Nb4CP3 (Pmmm)

This crystal was modelled from Nb4CN3 (Pmmm; itself made from NbN by substitution) by replacing N by P.

How was it computed?
PBEsol: plane-wave DFT (Quantum ESPRESSO), gave the structure
SevenNet-0: machine-learned potential, relaxed for itself

Computing times, on virtual CPUs of a shared server
Method | k-points | One run
PBEsol (Quantum ESPRESSO) | 10×7×5 | 1.9 min on 4 CPUs
SevenNet-0 | n/a | under 1 s on 1 CPU
One run is the wall time to compute the 8-atom cell from scratch, at fixed geometry with those k-points, plus any analysis of its bands, orbitals and charges, which differs between methods.

A machine-learned potential finds that this structure, once disturbed, distorts and gains at least 89 meV per atom. The density of states is a broadened average over interpolated bands, and can be 20% or more from the value at the Fermi level itself. The formation energy's elemental references include diamond-cubic C and orthorhombic P.

Where are the atoms?
data_Nb4CP3
_symmetry_space_group_name_H-M 'Pmmm'
_symmetry_Int_Tables_number 47
_cell_length_a 3.392
_cell_length_b 4.898
_cell_length_c 7.101
_cell_angle_alpha 90
_cell_angle_beta 90
_cell_angle_gamma 90
loop_
_atom_site_label
_atom_site_fract_x
_atom_site_fract_y
_atom_site_fract_z
C1 0.5 0.5 0.5
P1 0 0 0.2488
P2 0.5 0.5 0
Nb1 0 0.5 0.2986
Nb2 0.5 0 0
Nb3 0.5 0 0.5

What does the calculation predict?
Property | Method and value
Formation energy (eV/atom) | PBEsol gives −0.597, SevenNet-0 gives −0.775
Volume per atom (Å³) | PBEsol gives 14.75, SevenNet-0 gives 15.14
Density of states at E_F (states/eV per atom) | PBEsol gives 0.57

It has no band gap in PBEsol, and the states at the Fermi level are mainly Nb d.

What is known of its stability?
At 0 K, SevenNet-0 finds it unstable, with imaginary vibration at the zone centre (down to 196i cm⁻¹).